Orthorhombic ScTaAg2 from first principles

ScTaAg2 was modelled from ScTaCu2 (Cmcm; itself made from ZrRh by substitution) by replacing Cu by Ag.

PBE: plane-wave DFT (GPAW), gave the structure
PET-OMat-S: machine-learned potential, relaxed for itself

Computing times, on virtual CPUs of a shared server
Method | k-points | One run
PBE (GPAW) | 12×8×12 | 11 min on 8 CPUs
PET-OMat-S | n/a | under 1 s on 1 CPU
One run is the wall time to compute the 8-atom cell from scratch, at fixed geometry with those k-points, plus any analysis of its bands, orbitals and charges, which differs between methods.

The density of states is a broadened average over interpolated bands, and can be 20% or more from the value at the Fermi level itself.

Method | Formation energy (eV/atom) | Volume per atom (Å³) | Bulk modulus (GPa) | Density of states at E_F (states/eV per atom)
PBE | 0.106 | 18.80 | n/a | 0.83
PET-OMat-S | 0.113 | 18.93 | 106 | n/a

It has no band gap in PBE, and the states at the Fermi level are mainly Ta d and Sc d.

At 0 K, PET-OMat-S finds no imaginary vibration in a supercell of 64 atoms. In PBE it is unstable against its elements.

data_ScTaAg2
_symmetry_space_group_name_H-M 'Cmcm'
_symmetry_Int_Tables_number 63
_cell_length_a 2.966
_cell_length_b 21.344
_cell_length_c 4.751
_cell_angle_alpha 90
_cell_angle_beta 90
_cell_angle_gamma 90
loop_
_atom_site_label
_atom_site_fract_x
_atom_site_fract_y
_atom_site_fract_z
Sc1 0 0.7018 0.25
Ag1 0 0.0814 0.25
Ag2 0 0.16 0.75
Ta1 0 0.4604 0.25